Relaxed structures: HfZrTi2O8

Shear strain was applied to HfZrTi2O8 between [001] and [010]. The strain is the decrease of the right angle between them, in hundredths of a radian. Indices refer to the conventional cell of the ordered crystal (Pmm2). Only the atoms relaxed in the strained cells.

HfZrTi2O8 (Pmm2), +1.5% shear strain between [001] and [010], relaxed in PBEsol:
{"group": "Pm", "cell": {"a": 3.889, "b": 3.874, "c": 10.097, "beta": 90.86}, "sites": [["Hf", "1b", 0.0035, 0.5, 0.7619], ["O", "1a", 0.0033, 0, 0.2038], ["O", "1a", 0.0053, 0, 0.8163], ["O", "1a", 0.4921, 0, 0.4325], ["O", "1a", 0.4983, 0, 0.0452], ["O", "1b", 0.5017, 0.5, 0.7052], ["O", "1b", 0.5086, 0.5, 0.2746], ["O", "1b", 0.9941, 0.5, 0.9742], ["O", "1b", 0.9963, 0.5, 0.5484], ["Ti", "1a", 0.5087, 0, 0.2367], ["Ti", "1a", 0.9938, 0, 0.0121], ["Zr", "1b", 0.4944, 0.5, 0.4893]]}

HfZrTi2O8 (Pmm2), +3% shear strain between [001] and [010], relaxed in PBEsol:
{"group": "Pm", "cell": {"a": 3.89, "b": 3.874, "c": 10.097, "beta": 91.72}, "sites": [["Hf", "1b", 0.0065, 0.5, 0.7618], ["O", "1a", 0.0068, 0, 0.2036], ["O", "1a", 0.01, 0, 0.8164], ["O", "1a", 0.4834, 0, 0.4322], ["O", "1a", 0.4968, 0, 0.0454], ["O", "1b", 0.5029, 0.5, 0.7051], ["O", "1b", 0.5178, 0.5, 0.2749], ["O", "1b", 0.9887, 0.5, 0.9741], ["O", "1b", 0.9922, 0.5, 0.5485], ["Ti", "1a", 0.518, 0, 0.2369], ["Ti", "1a", 0.9883, 0, 0.012], ["Zr", "1b", 0.4885, 0.5, 0.4892]]}

HfZrTi2O8 (Pmm2), +4.5% shear strain between [001] and [010], relaxed in PBEsol:
{"group": "Pm", "cell": {"a": 3.89, "b": 3.874, "c": 10.099, "beta": 92.58}, "sites": [["Hf", "1b", 0.0107, 0.5, 0.7619], ["O", "1a", 0.0097, 0, 0.2034], ["O", "1a", 0.016, 0, 0.8166], ["O", "1a", 0.477, 0, 0.4318], ["O", "1a", 0.4946, 0, 0.0457], ["O", "1b", 0.5052, 0.5, 0.7049], ["O", "1b", 0.5253, 0.5, 0.2754], ["O", "1b", 0.9821, 0.5, 0.9737], ["O", "1b", 0.9894, 0.5, 0.5486], ["Ti", "1a", 0.5243, 0, 0.2372], ["Ti", "1a", 0.982, 0, 0.0118], ["Zr", "1b", 0.4838, 0.5, 0.4891]]}
